Computed properties of Y2HfIn2 (Immm)

Y2HfIn2 was derived from Y2ScIn2 (Immm) by replacing Sc by Hf.

r2SCAN: meta-GGA DFT (our DFT code), gave the structure
PBEsol: plane-wave DFT (our DFT code), relaxed for itself

Computing times, on virtual CPUs of a shared AMD EPYC server
Method | k-points | One run
r2SCAN (our DFT code) | 9×9×9 | 74 s on 1 CPU
PBEsol (our DFT code) | 9×9×9 | 40 s on 1 CPU
LAK (VASP) | 9×9×9 | not given
TM (VASP) | 9×9×9 | not given
HSE06 (our DFT code) | 7×7×7 | 44 s on 6 CPUs
HSEsol (our DFT code) | 7×7×7 | 53 s on 6 CPUs
One run is the wall time to compute the 5-atom cell from scratch, at fixed geometry with those k-points, plus any analysis of its bands, orbitals and charges, which differs between methods.

The plasma energy is the unscreened one, from the bands' slopes on the Fermi surface, which was sampled on a fine grid of its own, and not on the k-mesh. It is not the plasmon's energy, which is shifted by transitions between bands. Among metals that have been measured, Drude fits to optical data mostly come within 10% of such values for simple and noble metals. They are up to about 40% lower for transition metals and their compounds, and lower still for strongly correlated ones. The mean over directions is a root mean square. Spin-orbit coupling can matter with Hf: in tests on metals with 5d elements, it lowered the plasma energy by 5% typically and 17% at most. The resistivity is only the part that phonons cause in a perfect, ordered crystal, by the Boltzmann equation with harmonic phonons and no thermal expansion. In tests, half of 74 compounds measured 1.1 to 2 times r2SCAN's value, or 1.2 to 2.1 times PBEsol's, in part from their defects. A quarter measured more, carbides often several times as much, and a few about a third less than was computed. Spin-orbit coupling is left out, and can matter with Hf: in tests with Ta, W, Re, Ir and Pt, leaving it out put the resistivity 4 to 36% low. With a mean free path under about 3 nm a real metal's resistivity begins to saturate. That is left out, and may be why PBEsol puts titanium's and vanadium's about 25% high. Vanadium's is 60% high in r2SCAN, which makes its coupling too strong. The mean over directions is the inverse of the mean conductivity, and is near a polycrystal's value.

The crystal is orthorhombic (Immm). Its primitive cell in POSCAR format:
Y2HfIn2
1.0
-2.2385 3.2651 4.6364
2.2385 -3.2651 4.6364
2.2385 3.2651 -4.6364
Hf Y In
1 2 2
Direct
0 0.5 0.5
0.2992 0.2992 0
0.7008 0.7008 0
0.2791 0 0.2791
0.7209 0 0.7209

Method | Formation energy (eV/atom) | Volume per atom (Å³) | Resistivity from phonons at 300 K (mean over directions), in μΩ cm | Drude plasma energy (mean over directions), in eV
r2SCAN | −0.347 | 27.11 | 72.7 | 3.13
PBEsol | −0.278 | 26.06 | 60.4 | 3.03

It has no band gap in r2SCAN, and the states at the Fermi level are mainly Y d and Hf d. It has none in HSE06 or HSEsol either.

At 0 K, r2SCAN finds no imaginary vibration in a supercell of 320 atoms.